Relaxed structures: LaYO3

Films of LaYO3 with (11-20) faces were cut to different thicknesses. Each has the bulk's composition, and bare surfaces. Indices refer to the conventional cell of the ordered crystal (P-3m1). The in-plane lattice was held at the bulk's, and all atoms relaxed.

LaYO3 (P-3m1), relaxed in r2SCAN:
{"group": "P-3m1", "cell": {"a": 3.806, "c": 11.927}, "sites": [["La", "2d", "1/3", "2/3", 0.1317], ["O", "1a", 0, 0, 0], ["O", "1b", 0, 0, 0.5], ["O", "2d", "1/3", "2/3", 0.3386], ["O", "2d", "1/3", "2/3", 0.8076], ["Y", "2d", "1/3", "2/3", 0.6158]]}

The (11-20) surface of LaYO3 (P-3m1), 3.8 Å film, relaxed in r2SCAN:
20
Lattice="6.5932 0 0 0 11.9258 0 0 0 14.8808" pbc="T T F"
O 0.999 3.945 6.376
O 5.594 7.98 6.376
O 5.383 2.349 6.482
O 1.211 9.577 6.482
La 1.112 1.601 6.573
La 5.481 10.325 6.573
Y 5.415 4.528 6.8
O 3.297 5.963 6.848
Y 1.178 7.398 6.8
O 3.297 0 7.059
O 0 0 7.822
O 0 5.963 8.033
Y 2.118 4.528 8.081
Y 4.475 7.398 8.081
La 4.408 1.601 8.308
La 2.185 10.325 8.308
O 2.086 2.349 8.398
O 4.507 9.577 8.398
O 4.296 3.945 8.505
O 2.297 7.98 8.505

The (11-20) surface of LaYO3 (P-3m1), 3.8 Å film, relaxed in LDA:
20
Lattice="6.511 0 0 0 11.6037 0 0 0 14.8808" pbc="T T F"
O 0.988 3.858 6.394
O 5.523 7.746 6.394
O 5.339 2.276 6.502
O 1.172 9.328 6.502
La 1.108 1.549 6.57
La 5.403 10.055 6.57
Y 5.343 4.424 6.787
O 3.256 5.802 6.83
Y 1.169 7.179 6.787
O 3.256 0 7.039
O 0 0 7.842
Y 2.087 4.424 8.094
O 0 5.802 8.051
Y 4.424 7.179 8.094
La 4.363 1.549 8.31
La 2.148 10.055 8.31
O 2.083 2.276 8.379
O 4.428 9.328 8.379
O 4.244 3.858 8.487
O 2.267 7.746 8.487

The (11-20) surface of LaYO3 (P-3m1), 5.6 Å film, relaxed in r2SCAN (doubtful: the cell's symmetry or starting geometry may have kept it from a lower structure):
30
Lattice="6.5932 0 0 0 11.9258 0 0 0 16.7617" pbc="T T F"
O 5.556 2.382 6.297
O 1.037 9.544 6.297
La 1.108 1.863 6.415
O 0.987 4.174 6.42
O 5.607 7.752 6.42
La 5.485 10.063 6.415
Y 5.43 4.563 6.648
Y 1.163 7.362 6.648
O 3.297 0 6.849
O 3.297 5.963 6.88
O 0 0 8.381
La 4.442 1.376 8.381
O 2.047 2.385 8.381
O 4.455 3.868 8.381
Y 2.224 4.634 8.381
O 0 5.963 8.381
Y 4.369 7.292 8.381
O 2.138 8.058 8.381
O 4.546 9.54 8.381
La 2.152 10.549 8.381
O 3.297 0 9.913
O 3.297 5.963 9.882
Y 5.43 4.563 10.113
Y 1.163 7.362 10.113
La 1.108 1.863 10.347
O 0.987 4.174 10.342
O 5.607 7.752 10.342
La 5.485 10.063 10.347
O 5.556 2.382 10.465
O 1.037 9.544 10.465

The (11-20) surface of LaYO3 (P-3m1), 5.6 Å film, relaxed in LDA (doubtful: the cell's symmetry or starting geometry may have kept it from a lower structure):
30
Lattice="6.511 0 0 0 11.6037 0 0 0 16.7617" pbc="T T F"
La 1.108 1.776 6.445
O 5.494 2.308 6.352
O 1.017 9.296 6.352
La 5.403 9.828 6.445
O 0.983 4.068 6.453
O 5.528 7.536 6.453
Y 5.361 4.466 6.667
Y 1.15 7.137 6.667
O 3.256 0 6.854
O 3.256 5.802 6.883
O 0 0 8.381
La 4.394 1.36 8.381
O 2.043 2.297 8.381
O 4.391 3.78 8.381
Y 2.196 4.502 8.381
O 0 5.802 8.381
Y 4.315 7.102 8.381
O 2.12 7.823 8.381
O 4.468 9.307 8.381
La 2.117 10.244 8.381
O 3.256 0 9.908
O 3.256 5.802 9.878
Y 5.361 4.466 10.094
Y 1.15 7.137 10.094
La 1.108 1.776 10.317
O 0.983 4.068 10.309
O 5.528 7.536 10.309
La 5.403 9.828 10.317
O 5.494 2.308 10.41
O 1.017 9.296 10.41

The (11-20) surface of LaYO3 (P-3m1), 7.5 Å film, relaxed in r2SCAN:
40
Lattice="6.5932 0 0 0 11.9258 0 0 0 18.6425" pbc="T T F"
O 5.474 2.538 6.254
O 1.119 9.387 6.254
La 1.102 1.829 6.36
La 5.491 10.097 6.36
O 1.005 4.214 6.512
O 5.588 7.712 6.512
O 3.297 0 6.673
Y 5.429 4.706 6.773
Y 1.164 7.219 6.773
O 3.297 5.963 6.983
O 0 0 7.566
La 4.498 1.478 8.037
La 2.095 10.448 8.037
O 2.16 2.163 8.288
O 4.433 9.763 8.288
O 4.442 3.871 8.435
Y 2.266 4.483 8.359
Y 4.327 7.442 8.359
O 2.151 8.055 8.435
O 0 5.963 8.468
O 1.145 3.871 10.208
O 3.297 5.963 10.174
O 5.448 8.055 10.208
Y 5.563 4.483 10.283
Y 1.03 7.442 10.283
O 5.457 2.163 10.355
O 1.137 9.763 10.355
La 1.202 1.478 10.605
La 5.391 10.448 10.605
O 3.297 0 11.077
O 0 5.963 11.659
Y 2.133 4.706 11.869
Y 4.46 7.219 11.869
O 0 0 11.969
O 4.302 4.214 12.131
O 2.292 7.712 12.131
La 4.399 1.829 12.283
La 2.195 10.097 12.283
O 2.177 2.538 12.388
O 4.416 9.387 12.388

The (11-20) surface of LaYO3 (P-3m1), 7.5 Å film, relaxed in LDA:
40
Lattice="6.511 0 0 0 11.6037 0 0 0 18.6425" pbc="T T F"
O 5.429 2.486 6.293
O 1.082 9.117 6.293
La 1.096 1.799 6.378
La 5.415 9.805 6.378
O 0.995 4.167 6.556
O 5.516 7.437 6.556
O 3.256 0 6.672
Y 5.346 4.631 6.796
Y 1.165 6.973 6.796
O 3.256 5.802 7.006
O 0 0 7.541
La 4.458 1.422 8.047
La 2.053 10.182 8.047
O 2.135 2.084 8.311
O 4.376 9.519 8.311
O 4.387 3.758 8.434
Y 2.248 4.358 8.397
Y 4.263 7.246 8.397
O 2.124 7.845 8.434
O 0 5.802 8.522
O 3.256 5.802 10.121
O 1.131 3.758 10.208
Y 5.504 4.358 10.245
Y 1.007 7.246 10.245
O 5.38 7.845 10.208
O 5.391 2.084 10.332
O 1.12 9.519 10.332
La 1.203 1.422 10.595
La 5.308 10.182 10.595
O 3.256 0 11.102
O 0 5.802 11.637
Y 2.091 4.631 11.846
Y 4.42 6.973 11.846
O 0 0 11.97
O 4.251 4.167 12.086
O 2.26 7.437 12.086
La 4.352 1.799 12.264
O 2.174 2.486 12.35
O 4.337 9.117 12.35
La 2.159 9.805 12.264
